Relaxed structures: In2AlAs3

One point defect at a time was put into In2AlAs3: As vacancy (next to 1 Al and 3 In); As interstitial. The perfect cell has 48 atoms. Its lattice was held, and the atoms relaxed.

In2AlAs3 (P21), relaxed in r2SCAN:
{"group": "P2_1", "cell": {"a": 5.964, "b": 5.956, "c": 9.408, "beta": 108.48}, "sites": [["Al", "2a", 0.4194, 0.7499, 0.8389], ["As", "2a", 0.0981, 0.5176, 0.6758], ["As", "2a", 0.2727, 0.9999, 0], ["As", "2a", 0.4223, 0.4824, 0.3242], ["In", "2a", 0.0821, 0.75, 0.1642], ["In", "2a", 0.2524, 0.2501, 0.5048]]}

In2AlAs3 (P21), relaxed in PBEsol:
{"group": "P2_1", "cell": {"a": 5.945, "b": 5.941, "c": 9.385, "beta": 108.46}, "sites": [["Al", "2a", 0.4194, 0.7499, 0.8388], ["As", "2a", 0.0972, 0.5174, 0.6755], ["As", "2a", 0.2718, 0.9999, 0], ["As", "2a", 0.4218, 0.4827, 0.3245], ["In", "2a", 0.0822, 0.75, 0.1644], ["In", "2a", 0.2527, 0.2501, 0.5052]]}

A neutral As vacancy (next to 1 Al and 3 In) in In2AlAs3 (P21), 48-atom cell, relaxed in r2SCAN:
47
Lattice="2.9822 8.9225 -5.9561 -2.9822 -8.9225 -5.9561 -11.9287 0 0" pbc="T T T"
As -10.319 0.003 -11.908
Al -2.9 -1.496 -10.43
Al -8.932 -1.444 -10.433
In -5.916 1.513 -10.434
In -0.027 1.467 -10.44
As -10.357 -2.918 -9.076
As -4.392 -2.882 -9.037
As -7.516 -0.022 -8.957
As -1.652 0.026 -8.918
As -10.385 2.94 -8.839
As -4.539 2.957 -8.703
Al -9.213 1.161 -7.719
In -2.91 -4.447 -7.524
In -11.969 -1.518 -7.493
In -8.921 -4.385 -7.431
In -5.913 -1.467 -7.388
Al -3.045 1.463 -7.42
In 0.024 4.543 -7.361
In -6.277 4.446 -7.193
As -10.494 -6.027 -6.079
As -4.532 -5.991 -6.067
As -1.569 2.907 -6.053
As -1.597 -2.874 -5.852
As -10.323 -0.039 -5.939
As -4.453 0.129 -5.88
As -4.562 6.018 -5.879
As -1.315 8.898 -5.94
As -7.488 -2.893 -5.82
As 1.607 5.902 -5.77
In -8.374 4.127 -4.779
In -11.903 -4.466 -4.499
Al -3.031 -1.372 -4.464
In 0.015 1.521 -4.454
In -3 4.447 -4.45
In -5.988 -4.511 -4.382
Al -8.92 -1.458 -4.442
In -6.201 1.7 -4.448
As -10.387 -2.886 -3.063
As -4.383 -2.89 -3.056
As -7.611 -0.001 -2.953
As -1.618 0.029 -2.983
As -10.212 2.954 -3.024
As -4.417 2.908 -2.856
In -11.965 -1.476 -1.485
In -5.956 -1.458 -1.49
Al -8.982 1.446 -1.5
Al -2.976 1.444 -1.483

A neutral As vacancy (next to 1 Al and 3 In) in In2AlAs3 (P21), 48-atom cell, relaxed in PBEsol:
47
Lattice="2.9725 8.9017 -5.9412 -2.9725 -8.9017 -5.9412 -11.8897 -0.0001 0" pbc="T T T"
As -4.316 -0.009 -11.873
Al -2.918 -1.461 -10.402
Al -8.905 -1.432 -10.399
In -5.91 1.516 -10.398
In -0.003 1.471 -10.422
As -10.344 -2.91 -9.059
As -4.37 -2.877 -9.005
As -7.495 -0.013 -8.915
As -1.618 0.025 -8.91
As -10.346 2.93 -8.799
As -4.527 2.946 -8.671
Al -9.15 1.188 -7.616
In -2.899 -4.429 -7.483
In -11.922 -1.509 -7.465
In -8.904 -4.383 -7.432
In -5.906 -1.48 -7.377
Al -3.011 1.449 -7.424
In 0.003 4.531 -7.363
In -6.228 4.316 -7.036
As -10.459 -6.007 -6.061
As -4.525 -5.978 -6.049
As -1.565 2.904 -6.039
As -10.3 -0.064 -5.884
As -4.389 0.079 -5.905
As -4.54 6.013 -5.866
As -7.478 -2.9 -5.813
As -1.557 -2.884 -5.824
As 1.542 5.942 -5.79
In -8.513 4.215 -4.769
In -6.103 1.695 -4.586
In -11.838 -4.463 -4.452
In -5.985 -4.507 -4.376
Al -8.892 -1.488 -4.388
Al -2.999 -1.39 -4.45
In 0.006 1.517 -4.449
In -2.978 4.449 -4.441
As -4.388 -2.883 -3.058
As -10.304 -2.963 -2.954
As -1.604 0.028 -2.974
As -7.555 0.062 -3.017
As -10.199 2.956 -3.017
As -4.421 2.9 -2.89
In -11.907 -1.471 -1.492
In -5.955 -1.43 -1.519
Al -2.983 1.444 -1.491
Al -8.936 1.454 -1.516
As -10.271 0.009 -0.012

A neutral As interstitial in In2AlAs3 (P21), 48-atom cell, relaxed in r2SCAN:
49
Lattice="2.9822 8.9225 -5.9561 -2.9822 -8.9225 -5.9561 -11.9287 0 0" pbc="T T T"
As -10.336 -0.059 -11.872
In -0.033 1.456 -10.49
Al -8.933 -1.463 -10.408
Al -2.988 -1.346 -10.408
In -5.986 1.458 -10.406
As -10.365 -2.946 -9.054
As -1.55 -0.003 -8.962
As -4.335 -2.722 -8.909
As -7.628 0.004 -8.917
As -10.464 2.882 -8.943
As -4.401 2.824 -8.799
Al -9.149 1.387 -7.558
In -8.935 -4.497 -7.484
In -11.931 -1.526 -7.46
Al -2.861 1.418 -7.469
In 0.027 4.5 -7.472
In -3.002 -4.408 -7.392
In -6.034 -1.412 -7.346
In -5.906 4.356 -7.296
As -7.995 3.079 -6.267
As -10.497 -6.091 -6.094
As -1.493 2.924 -6.052
As -7.344 -8.892 -5.956
As -4.564 -6.014 -6.039
As -10.347 -0.057 -5.951
As -4.137 -0.078 -5.977
As 1.338 6.106 -5.862
As -7.572 -2.938 -5.835
As -1.507 -2.939 -5.826
As -4.493 6.021 -5.818
As -4.619 2.16 -5.028
In -11.889 -4.568 -4.476
Al -9.081 -1.572 -4.456
In -6.985 1.472 -4.547
In 0.002 1.457 -4.471
In -6.01 -4.521 -4.434
Al -2.893 -1.501 -4.408
In -9.136 4.531 -4.405
In -2.751 4.601 -4.427
As -4.419 -2.907 -3.097
As -10.359 -3.05 -3.005
As -1.564 -0.038 -2.955
As -7.827 -0.187 -2.836
As -10.429 2.882 -2.83
As -4.097 3.001 -2.787
In -11.89 -1.539 -1.487
In -5.927 -1.485 -1.483
Al -9.05 1.409 -1.416
Al -2.891 1.375 -1.445

A neutral As interstitial in In2AlAs3 (P21), 48-atom cell, relaxed in PBEsol:
49
Lattice="2.9725 8.9017 -5.9412 -2.9725 -8.9017 -5.9412 -11.8897 -0.0001 0" pbc="T T T"
As -10.3 -0.062 -11.837
In -0.049 1.458 -10.483
Al -8.894 -1.458 -10.38
Al -2.983 -1.335 -10.37
In -5.963 1.462 -10.381
As -10.325 -2.941 -9.032
As -7.59 0.011 -8.893
As -1.535 0.002 -8.934
As -10.446 2.879 -8.935
As -4.321 -2.677 -8.833
As -4.382 2.815 -8.776
Al -9.128 1.383 -7.555
In -8.894 -4.517 -7.513
In -2.982 -4.392 -7.369
In -11.882 -1.52 -7.441
Al -2.847 1.419 -7.44
In 0.024 4.479 -7.443
In -6.033 -1.379 -7.283
In -5.872 4.356 -7.282
As -7.994 3.115 -6.295
As -10.451 -6.075 -6.086
As -4.563 -5.99 -6.043
As -1.502 2.929 -6.009
As -7.329 -8.878 -5.936
As -10.307 -0.05 -5.935
As -4.123 -0.049 -5.915
As -7.558 -2.965 -5.837
As -1.494 -2.926 -5.807
As -4.464 6.002 -5.792
As 1.327 6.087 -5.838
As -4.668 2.205 -5.059
In -7.041 1.462 -4.581
In -11.85 -4.564 -4.47
Al -9.059 -1.585 -4.458
In 0.011 1.458 -4.462
In -5.989 -4.516 -4.423
Al -2.871 -1.506 -4.37
In -9.102 4.522 -4.385
In -2.719 4.622 -4.379
As -4.402 -2.917 -3.083
As -10.322 -3.059 -2.993
As -1.521 -0.053 -2.941
As -7.802 -0.208 -2.838
As -10.394 2.877 -2.823
As -4.058 2.954 -2.819
In -11.839 -1.56 -1.469
In -5.904 -1.491 -1.483
Al -2.869 1.333 -1.443
Al -9.014 1.399 -1.42
